Crystal record: TlInF3 (C2/m)

The starting structure is a calculated one from the Open Quantum Materials Database.

We optimised the atoms and lattice with plane-wave r2SCAN in our DFT code, keeping the symmetry. We then ran the hybrid HSE06 (our DFT code) on the result. For comparison we relaxed it with PBEsol (our DFT code) and the machine-learned potential PET-MAD-S 1.6.

Computing times, on virtual CPUs of a shared Intel Xeon server
Method | k-points | One run
r2SCAN (our DFT code) | 7×7×5 | 64 s on 2 CPUs
r2SCAN (VASP) | 7×7×5 | not given
PBEsol (our DFT code) | 7×7×5 | 89 s on 1 CPU
r2SCAN+SOC (our DFT code) | 7×7×5 | 1.9 min on 2 CPUs
HSE06 (our DFT code) | 4×4×3 | 48 s on 2 CPUs
HISS (our DFT code) | 4×4×3 | 55 s on 2 CPUs
PET-MAD-S 1.6 | n/a | under 1 s on 1 CPU
One run is the wall time to compute the 10-atom cell from scratch, at fixed geometry with those k-points, plus any analysis of its bands, orbitals and charges, which differs between methods. Semilocal runs correct the energies, forces and stresses of HSE06 (our DFT code) and HISS (our DFT code) for a coarse k-mesh, and a single run's time leaves them out.

Spin-orbit coupling is left out of the properties listed below, though the crystal holds Tl. The HSE06 k-mesh is coarse, which can put its gap about 0.05 eV off.

{"space_group": "C2/m (No. 12)", "abc_angstrom": [15.272, 4.338, 5.752], "angles": [90, 103.8, 90], "sites": [["F", "4i", 0.0671, 0, 0.7999], ["F", "4i", 0.3172, 0, 0.0108], ["F", "4i", 0.4157, 0, 0.5106], ["In", "4i", 0.46, 0, 0.1903], ["Tl", "4i", 0.1972, 0, 0.2481]]}

Tl has 4 F at 2.53 to 2.86 Å.

Property | Method and value
Band gap (eV) | r2SCAN gives 2.42, HSE06 gives 3.07, PBEsol gives 1.95
Formation energy (eV/atom) | r2SCAN gives −2.293, PBEsol gives −2.036, PET-MAD-S 1.6 gives −2.306
Volume per atom (Å³) | r2SCAN gives 18.50, PBEsol gives 18.54, PET-MAD-S 1.6 gives 18.45
Bulk modulus (GPa) | PBEsol gives 28, PET-MAD-S 1.6 gives 29
Harmonic-mean electron mass (m_e) | r2SCAN gives 0.487, HSE06 gives 0.476, PBEsol gives 0.514
Harmonic-mean hole mass (m_e) | r2SCAN gives 1.74, HSE06 gives 1.67, PBEsol gives 1.66
Shear modulus (GPa) | PBEsol gives 9, PET-MAD-S 1.6 gives 12

In r2SCAN the gap is indirect; the valence edge is mainly F p and In s.

At 0 K, PBEsol finds no imaginary vibration at the zone centre.